Relaxed structures: Hf2Pt2S3Se5

A uniaxial stress strained Hf2Pt2S3Se5 along [1-100]. Positive strain is tensile. The atoms and the rest of the lattice relaxed, so that the only stress is the imposed one.

Hf2Pt2S3Se5 (P3m1), relaxed in rev-vdW-DF2 (VASP):
{"group": "P3m1", "cell": {"a": 3.683, "c": 22.793}, "sites": [["Hf", "1a", 0, 0, 0.0087], ["Hf", "1a", 0, 0, 0.5017], ["Pt", "1a", 0, 0, 0.2443], ["Pt", "1a", 0, 0, 0.7505], ["S", "1b", "1/3", "2/3", 0.0698], ["S", "1b", "1/3", "2/3", 0.563], ["S", "1c", "2/3", "1/3", 0.1919], ["Se", "1b", "1/3", "2/3", 0.3023], ["Se", "1b", "1/3", "2/3", 0.8094], ["Se", "1c", "2/3", "1/3", 0.4301], ["Se", "1c", "2/3", "1/3", 0.6914], ["Se", "1c", "2/3", "1/3", 0.9371]]}

Hf2Pt2S3Se5 (P3m1), -2% uniaxial strain along [1-100], relaxed in HSE06+D3 (VASP):
{"group": "Cm", "cell": {"a": 6.211, "b": 3.677, "c": 23.509, "beta": 90.78}, "sites": [["Hf", "2a", 0.4993, 0.5, 0.9918], ["Hf", "2a", 0.4997, 0.5, 0.4987], ["Pt", "2a", 0.4999, 0.5, 0.2494], ["Pt", "2a", 0.4999, 0.5, 0.7555], ["S", "2a", 0.1669, 0.5, 0.8058], ["S", "2a", 0.3321, 0, 0.9322], ["S", "2a", 0.3324, 0, 0.439], ["Se", "2a", 0.1665, 0.5, 0.3059], ["Se", "2a", 0.1681, 0.5, 0.0609], ["Se", "2a", 0.1685, 0.5, 0.5677], ["Se", "2a", 0.3333, 0, 0.193], ["Se", "2a", 0.3334, 0, 0.7]]}

Hf2Pt2S3Se5 (P3m1), -2% uniaxial strain along [1-100], relaxed in rev-vdW-DF2 (VASP):
{"group": "Cm", "cell": {"a": 6.252, "b": 3.702, "c": 22.946, "beta": 90.68}, "sites": [["Hf", "2a", 0.4996, 0.5, 0.4983], ["Hf", "2a", 0.4996, 0.5, 0.9913], ["Pt", "2a", 0.4995, 0.5, 0.7559], ["Pt", "2a", 0.5, 0.5, 0.2496], ["S", "2a", 0.1661, 0.5, 0.8085], ["S", "2a", 0.3329, 0, 0.4368], ["S", "2a", 0.3331, 0, 0.93], ["Se", "2a", 0.1661, 0.5, 0.309], ["Se", "2a", 0.1679, 0.5, 0.5699], ["Se", "2a", 0.168, 0.5, 0.0629], ["Se", "2a", 0.3333, 0, 0.6975], ["Se", "2a", 0.3338, 0, 0.1903]]}

Hf2Pt2S3Se5 (P3m1), -2% uniaxial strain along [1-100], relaxed in r2SCAN+D3(BJ) (VASP):
{"group": "Cm", "cell": {"a": 6.229, "b": 3.688, "c": 23.172, "beta": 90.74}, "sites": [["Hf", "2a", 0.4996, 0.5, 0.9915], ["Hf", "2a", 0.4997, 0.5, 0.4981], ["Pt", "2a", 0.4997, 0.5, 0.7558], ["Pt", "2a", 0.4999, 0.5, 0.25], ["S", "2a", 0.1666, 0.5, 0.8075], ["S", "2a", 0.3326, 0, 0.9312], ["S", "2a", 0.3326, 0, 0.4377], ["Se", "2a", 0.1664, 0.5, 0.308], ["Se", "2a", 0.1681, 0.5, 0.0615], ["Se", "2a", 0.1681, 0.5, 0.5681], ["Se", "2a", 0.3333, 0, 0.6987], ["Se", "2a", 0.3335, 0, 0.1919]]}

Hf2Pt2S3Se5 (P3m1), -1% uniaxial strain along [1-100], relaxed in HSE06+D3 (VASP):
{"group": "Cm", "cell": {"a": 6.274, "b": 3.667, "c": 23.441, "beta": 90.34}, "sites": [["Hf", "2a", 0.4996, 0.5, 0.9918], ["Hf", "2a", 0.4999, 0.5, 0.4987], ["Pt", "2a", 0.0001, 0, 0.7555], ["Pt", "2a", 0.4999, 0.5, 0.2494], ["S", "2a", 0.1667, 0.5, 0.8056], ["S", "2a", 0.3328, 0, 0.9323], ["S", "2a", 0.3331, 0, 0.4391], ["Se", "2a", 0.1664, 0.5, 0.3058], ["Se", "2a", 0.167, 0.5, 0.0608], ["Se", "2a", 0.1674, 0.5, 0.5677], ["Se", "2a", 0.3335, 0, 0.1931], ["Se", "2a", 0.3336, 0, 0.7002]]}

Hf2Pt2S3Se5 (P3m1), -1% uniaxial strain along [1-100], relaxed in rev-vdW-DF2 (VASP):
{"group": "Cm", "cell": {"a": 6.315, "b": 3.692, "c": 22.871, "beta": 90.33}, "sites": [["Hf", "2a", 0.4998, 0.5, 0.4983], ["Hf", "2a", 0.4998, 0.5, 0.9913], ["Pt", "2a", 0.4998, 0.5, 0.7558], ["Pt", "2a", 0.5, 0.5, 0.2496], ["S", "2a", 0.1664, 0.5, 0.8083], ["S", "2a", 0.3331, 0, 0.4369], ["S", "2a", 0.3332, 0, 0.9301], ["Se", "2a", 0.1664, 0.5, 0.3088], ["Se", "2a", 0.1672, 0.5, 0.5699], ["Se", "2a", 0.1673, 0.5, 0.063], ["Se", "2a", 0.3334, 0, 0.6976], ["Se", "2a", 0.3336, 0, 0.1904]]}

Hf2Pt2S3Se5 (P3m1), -1% uniaxial strain along [1-100], relaxed in r2SCAN+D3(BJ) (VASP):
{"group": "Cm", "cell": {"a": 6.292, "b": 3.679, "c": 23.102, "beta": 90.32}, "sites": [["Hf", "2a", 0.4998, 0.5, 0.9915], ["Hf", "2a", 0.4999, 0.5, 0.4982], ["Pt", "2a", 0.4998, 0.5, 0.7558], ["Pt", "2a", 0.4999, 0.5, 0.2499], ["S", "2a", 0.1665, 0.5, 0.8074], ["S", "2a", 0.3331, 0, 0.9313], ["S", "2a", 0.3332, 0, 0.4379], ["Se", "2a", 0.1664, 0.5, 0.3078], ["Se", "2a", 0.1672, 0.5, 0.0614], ["Se", "2a", 0.1673, 0.5, 0.5681], ["Se", "2a", 0.3334, 0, 0.6988], ["Se", "2a", 0.3335, 0, 0.192]]}

Hf2Pt2S3Se5 (P3m1), +1% uniaxial strain along [1-100], relaxed in HSE06+D3 (VASP):
{"group": "Cm", "cell": {"a": 6.4, "b": 3.651, "c": 23.29, "beta": 90.3}, "sites": [["Hf", "2a", 0.0001, 0, 0.4987], ["Hf", "2a", 0.4997, 0.5, 0.9919], ["Pt", "2a", 0.4997, 0.5, 0.2494], ["Pt", "2a", 0.4999, 0.5, 0.7553], ["S", "2a", 0.1664, 0.5, 0.9325], ["S", "2a", 0.1667, 0.5, 0.4393], ["S", "2a", 0.3332, 0, 0.8051], ["Se", "2a", 0.1667, 0.5, 0.1935], ["Se", "2a", 0.1668, 0.5, 0.7003], ["Se", "2a", 0.3328, 0, 0.3054], ["Se", "2a", 0.3338, 0, 0.0608], ["Se", "2a", 0.3342, 0, 0.5677]]}

Hf2Pt2S3Se5 (P3m1), +1% uniaxial strain along [1-100], relaxed in rev-vdW-DF2 (VASP):
{"group": "Cm", "cell": {"a": 6.443, "b": 3.674, "c": 22.711, "beta": 90.31}, "sites": [["Hf", "2a", 0.4998, 0.5, 0.4983], ["Hf", "2a", 0.4998, 0.5, 0.9913], ["Pt", "2a", 0.4998, 0.5, 0.7557], ["Pt", "2a", 0.5, 0.5, 0.2495], ["S", "2a", 0.1665, 0.5, 0.4372], ["S", "2a", 0.1666, 0.5, 0.9303], ["S", "2a", 0.3331, 0, 0.8079], ["Se", "2a", 0.1668, 0.5, 0.6978], ["Se", "2a", 0.1669, 0.5, 0.1907], ["Se", "2a", 0.333, 0, 0.3085], ["Se", "2a", 0.3338, 0, 0.5699], ["Se", "2a", 0.3339, 0, 0.063]]}

Hf2Pt2S3Se5 (P3m1), +1% uniaxial strain along [1-100], relaxed in r2SCAN+D3(BJ) (VASP):
{"group": "Cm", "cell": {"a": 6.419, "b": 3.661, "c": 22.949, "beta": 90.3}, "sites": [["Hf", "2a", 0.4999, 0.5, 0.9915], ["Hf", "2a", 0.5, 0.5, 0.4981], ["Pt", "2a", 0.4998, 0.5, 0.7557], ["Pt", "2a", 0.4999, 0.5, 0.2499], ["S", "2a", 0.1665, 0.5, 0.9315], ["S", "2a", 0.1666, 0.5, 0.4381], ["S", "2a", 0.3332, 0, 0.807], ["Se", "2a", 0.1667, 0.5, 0.6991], ["Se", "2a", 0.1668, 0.5, 0.1923], ["Se", "2a", 0.333, 0, 0.3075], ["Se", "2a", 0.3338, 0, 0.0614], ["Se", "2a", 0.334, 0, 0.568]]}

Hf2Pt2S3Se5 (P3m1), +2% uniaxial strain along [1-100], relaxed in HSE06+D3 (VASP):
{"group": "Cm", "cell": {"a": 6.464, "b": 3.643, "c": 23.208, "beta": 90.52}, "sites": [["Hf", "2a", 0.4996, 0.5, 0.9919], ["Hf", "2a", 0.4998, 0.5, 0.4986], ["Pt", "2a", 0.4996, 0.5, 0.7552], ["Pt", "2a", 0.4999, 0.5, 0.2495], ["S", "2a", 0.1664, 0.5, 0.9327], ["S", "2a", 0.1665, 0.5, 0.4393], ["S", "2a", 0.3328, 0, 0.8049], ["Se", "2a", 0.1671, 0.5, 0.7004], ["Se", "2a", 0.1673, 0.5, 0.1936], ["Se", "2a", 0.3325, 0, 0.3054], ["Se", "2a", 0.3341, 0, 0.0609], ["Se", "2a", 0.3342, 0, 0.5676]]}

Hf2Pt2S3Se5 (P3m1), +2% uniaxial strain along [1-100], relaxed in rev-vdW-DF2 (VASP):
{"group": "Cm", "cell": {"a": 6.507, "b": 3.666, "c": 22.628, "beta": 90.56}, "sites": [["Hf", "2a", 0.4996, 0.5, 0.4983], ["Hf", "2a", 0.4997, 0.5, 0.9913], ["Pt", "2a", 0, 0, 0.2495], ["Pt", "2a", 0.4994, 0.5, 0.7556], ["S", "2a", 0.1665, 0.5, 0.4373], ["S", "2a", 0.1667, 0.5, 0.9304], ["S", "2a", 0.3327, 0, 0.8077], ["Se", "2a", 0.1668, 0.5, 0.6979], ["Se", "2a", 0.1674, 0.5, 0.1908], ["Se", "2a", 0.3327, 0, 0.3083], ["Se", "2a", 0.3341, 0, 0.5699], ["Se", "2a", 0.3344, 0, 0.063]]}

Hf2Pt2S3Se5 (P3m1), +2% uniaxial strain along [1-100], relaxed in r2SCAN+D3(BJ) (VASP):
{"group": "Cm", "cell": {"a": 6.483, "b": 3.653, "c": 22.864, "beta": 90.54}, "sites": [["Hf", "2a", 0.4998, 0.5, 0.9915], ["Hf", "2a", 0.4998, 0.5, 0.4981], ["Pt", "2a", 0.4995, 0.5, 0.7556], ["Pt", "2a", 0.4999, 0.5, 0.2498], ["S", "2a", 0.1665, 0.5, 0.9316], ["S", "2a", 0.1665, 0.5, 0.4382], ["S", "2a", 0.3328, 0, 0.8068], ["Se", "2a", 0.1668, 0.5, 0.6992], ["Se", "2a", 0.1672, 0.5, 0.1924], ["Se", "2a", 0.3326, 0, 0.3073], ["Se", "2a", 0.3342, 0, 0.0614], ["Se", "2a", 0.3342, 0, 0.5681]]}

Hf2Pt2S3Se5 (P3m1), +2% uniaxial strain along [1-100], other dimensions held, relaxed in HSE06+D3 (VASP):
{"group": "Cm", "cell": {"a": 6.464, "b": 3.659, "c": 23.369, "beta": 90.0}, "sites": [["Hf", "2a", 0.0007, 0, 0.4985], ["Hf", "2a", 0.4993, 0.5, 0.9921], ["Pt", "2a", 0.4992, 0.5, 0.2495], ["Pt", "2a", 0.4999, 0.5, 0.7551], ["S", "2a", 0.1678, 0.5, 0.9335], ["S", "2a", 0.169, 0.5, 0.4398], ["S", "2a", 0.3318, 0, 0.8043], ["Se", "2a", 0.1679, 0.5, 0.1941], ["Se", "2a", 0.1686, 0.5, 0.7008], ["Se", "2a", 0.3305, 0, 0.3048], ["Se", "2a", 0.332, 0, 0.0605], ["Se", "2a", 0.3332, 0, 0.5669]]}

Hf2Pt2S3Se5 (P3m1), +2% uniaxial strain along [1-100], other dimensions held, relaxed in rev-vdW-DF2 (VASP):
{"group": "Cm", "cell": {"a": 6.507, "b": 3.683, "c": 22.793, "beta": 90.0}, "sites": [["Hf", "2a", 0.0008, 0, 0.4985], ["Hf", "2a", 0.4996, 0.5, 0.9913], ["Pt", "2a", 0.4989, 0.5, 0.2494], ["Pt", "2a", 0.4997, 0.5, 0.7556], ["S", "2a", 0.1682, 0.5, 0.9309], ["S", "2a", 0.1693, 0.5, 0.438], ["S", "2a", 0.3317, 0, 0.8073], ["Se", "2a", 0.1676, 0.5, 0.1912], ["Se", "2a", 0.1684, 0.5, 0.6985], ["Se", "2a", 0.3302, 0, 0.3076], ["Se", "2a", 0.3322, 0, 0.0623], ["Se", "2a", 0.3334, 0, 0.5695]]}

Hf2Pt2S3Se5 (P3m1), +2% uniaxial strain along [1-100], other dimensions held, relaxed in r2SCAN+D3(BJ) (VASP):
{"group": "Cm", "cell": {"a": 6.483, "b": 3.67, "c": 23.024, "beta": 90.0}, "sites": [["Hf", "2a", 0.0006, 0, 0.4983], ["Hf", "2a", 0.4997, 0.5, 0.9914], ["Pt", "2a", 0.4992, 0.5, 0.2497], ["Pt", "2a", 0.4997, 0.5, 0.7558], ["S", "2a", 0.168, 0.5, 0.932], ["S", "2a", 0.1689, 0.5, 0.4388], ["S", "2a", 0.3318, 0, 0.8065], ["Se", "2a", 0.1678, 0.5, 0.1928], ["Se", "2a", 0.1684, 0.5, 0.6999], ["Se", "2a", 0.3305, 0, 0.3066], ["Se", "2a", 0.3322, 0, 0.0607], ["Se", "2a", 0.3331, 0, 0.5676]]}
